Trigonal Na2PO8Cl from first principles

The starting structure is that of LiSO4 (P6_3), with Li replaced by Na and S replaced by equal parts of P and Cl in one ordered arrangement.

The geometry is from PBEsol (Quantum ESPRESSO, 40 Ry cutoff) under symmetry constraints. Values from the machine-learned potential MACE-MPA-0 follow a separate relaxation.

Computing times, on virtual CPUs of a shared server
Method | k-points | One run
PBEsol (Quantum ESPRESSO) | 5×5×3 | 92 s on 8 CPUs
LAK (VASP) | 5×5×3 | not given
MACE-MPA-0 | n/a | under 1 s on 1 CPU
One run is the wall time to compute the 12-atom cell from scratch, at fixed geometry with those k-points, plus any analysis of its bands, orbitals and charges, which differs between methods.

The formation energy's elemental references include orthorhombic P.

Trigonal, P3 (No. 143), with a = 5.895 Å, c = 10.298 Å
O 3d (0.0518, 0.5264, 0.2567), 3d (0.4528, 0.0851, 0.7467), 1b (1/3, 2/3, 0.4571), 1c (2/3, 1/3, 0.9345)
Na 1b (1/3, 2/3, 0.6741), 1c (2/3, 1/3, 0.1558)
P 1b (1/3, 2/3, 0.3089)
Cl 1c (2/3, 1/3, 0.7933)

Na has 4 O at 2.22 to 2.32 Å; P has 4 O at 1.53 Å; Cl has 4 O at 1.45 Å.

At 0 K, MACE-MPA-0 finds a vibration that is very soft or unstable.

Method | Formation energy (eV/atom) | Volume per atom (Å³)
PBEsol | −1.045 | 25.83
MACE-MPA-0 | −1.220 | 24.93

It has no band gap in PBEsol.